Relaxed structures: InVO4

In InVO4, every V atom was replaced by Nb or Ta. Each began in the structure of InVO4, and the atoms and the lattice relaxed within its symmetry.

InVO4 (Cmmm), unstable to distortion according to a learned potential, relaxed in PBE (Quantum ESPRESSO):
{"group": "Cmmm", "cell": {"a": 6.645, "b": 6.928, "c": 3.02}, "sites": [["In", "2c", 0, 0.5, 0.5], ["O", "4g", 0.2218, 0.5, 0], ["O", "4j", 0, 0.1753, 0.5], ["V", "2a", 0, 0, 0]]}

InNbO4 (Cmmm), unstable to distortion according to a learned potential, relaxed in PBE (Quantum ESPRESSO):
{"group": "Cmmm", "cell": {"a": 6.813, "b": 7.079, "c": 3.158}, "sites": [["In", "2c", 0, 0.5, 0.5], ["Nb", "2a", 0, 0, 0], ["O", "4g", 0.2107, 0.5, 0], ["O", "4j", 0, 0.1802, 0.5]]}

InTaO4 (Cmmm), relaxed in PBE (Quantum ESPRESSO):
{"group": "Cmmm", "cell": {"a": 6.817, "b": 7.09, "c": 3.161}, "sites": [["In", "2c", 0, 0.5, 0.5], ["O", "4g", 0.2101, 0.5, 0], ["O", "4j", 0, 0.1801, 0.5], ["Ta", "2a", 0, 0, 0]]}

InTaO4 (Cmmm), held on the lattice of InVO4, relaxed in PBE (Quantum ESPRESSO):
{"group": "Cmmm", "cell": {"a": 6.645, "b": 6.928, "c": 3.02}, "sites": [["In", "2c", 0, 0.5, 0.5], ["O", "4g", 0.2101, 0.5, 0], ["O", "4j", 0, 0.1865, 0.5], ["Ta", "2a", 0, 0, 0]]}
